Relaxed structures: Sc4HfZrCo6

In Sc4HfZrCo6, every Zr atom was replaced by Ti, Nb or Ta. Each began in the structure of Sc4HfZrCo6, and the atoms and the lattice relaxed within its symmetry.

Sc4HfTiCo6 (I4/mmm), spin-polarized, relaxed in PBEsol:
{"group": "I4/mmm", "cell": {"a": 4.326, "c": 18.483}, "sites": [["Co", "4d", 0, 0.5, 0.25], ["Co", "8g", 0, 0.5, 0.0773], ["Hf", "2a", 0, 0, 0], ["Sc", "4e", 0, 0, 0.168], ["Sc", "4e", 0, 0, 0.3342], ["Ti", "2b", 0, 0, 0.5]]}

Sc4HfNbCo6 (I4/mmm), spin-polarized, relaxed in PBEsol (doubtful: two programs disagree under PBEsol):
{"group": "I4/mmm", "cell": {"a": 4.36, "c": 18.559}, "sites": [["Co", "4d", 0, 0.5, 0.25], ["Co", "8g", 0, 0.5, 0.0771], ["Hf", "2a", 0, 0, 0], ["Nb", "2b", 0, 0, 0.5], ["Sc", "4e", 0, 0, 0.1681], ["Sc", "4e", 0, 0, 0.3325]]}

Sc4HfNbCo6 (I4/mmm), spin-polarized, relaxed in HSE06:
{"group": "I4/mmm", "cell": {"a": 4.498, "c": 19.179}, "sites": [["Co", "4d", 0, 0.5, 0.25], ["Co", "8g", 0, 0.5, 0.0776], ["Hf", "2a", 0, 0, 0], ["Nb", "2b", 0, 0, 0.5], ["Sc", "4e", 0, 0, 0.1675], ["Sc", "4e", 0, 0, 0.3338]]}
